Computed properties of PbZn4S3Se2 (C2/m)

PbZn4S3Se2 was derived from PbCd4S3Se2 (C2/m; itself made from CdS by substitution) by replacing Cd by Zn.

The geometry is from r2SCAN (500 eV cutoff) under symmetry constraints. Single-point runs followed with the hybrid HSE06 and the hybrid r2SCAN0+SOC. Values from PBEsol follow a separate relaxation.

Computing times, on virtual CPUs of a shared AMD EPYC server
Method | k-points | One run
r2SCAN | 9×9×9 | 2.8 min on 2 CPUs
PBEsol | 9×9×9 | 80 s on 2 CPUs
HSE06 | 9×9×9 | 83 s on 16 CPUs
r2SCAN0+SOC | 5×5×5 | 4.2 min on 16 CPUs
One run is the wall time to compute the 10-atom cell from scratch, at fixed geometry with those k-points, plus any analysis of its bands, orbitals and charges, which differs between methods.

A machine-learned potential finds that this structure, once disturbed, distorts and gains at least 99 meV per atom. The formation energy's elemental references include the S8 molecule. r2SCAN0 is a global hybrid on r2SCAN. r2SCAN0 typically makes a semiconductor's gap 0.7 eV too wide.

The crystal is monoclinic, C2/m (No. 12), with a = 12.419 Å, b = 3.717 Å, c = 9.666 Å, β = 117.2°. Its sites are S 4i (0.5976, 0, 0.352), 2a (0, 0, 0); Se 4i (0.7877, 0, 0.180); Zn 4i (0.1728, 0, 0.256), 4i (0.4099, 0, 0.102); Pb 2c (0, 0, 1/2). Pb has 4 S at 2.92 and 2 Se at 3.01 Å.

Band gap (eV): r2SCAN gives 0.31, HSE06 gives 0.66, PBEsol gives 0.00, r2SCAN0+SOC gives 1.40
Formation energy (eV/atom): r2SCAN gives −0.613, PBEsol gives −0.490
Volume per atom (Å³): r2SCAN gives 19.85, PBEsol gives 19.11
Harmonic-mean electron mass (m_e): r2SCAN gives 0.194
Harmonic-mean hole mass (m_e): r2SCAN gives 0.34

In r2SCAN the gap is indirect; the valence edge is mainly Se p and S p; the conduction edge is mainly Zn s.

At 0 K, the machine-learned potential PET-MAD-S 1.6 finds it unstable, with imaginary vibration at the zone centre (down to 70i cm⁻¹).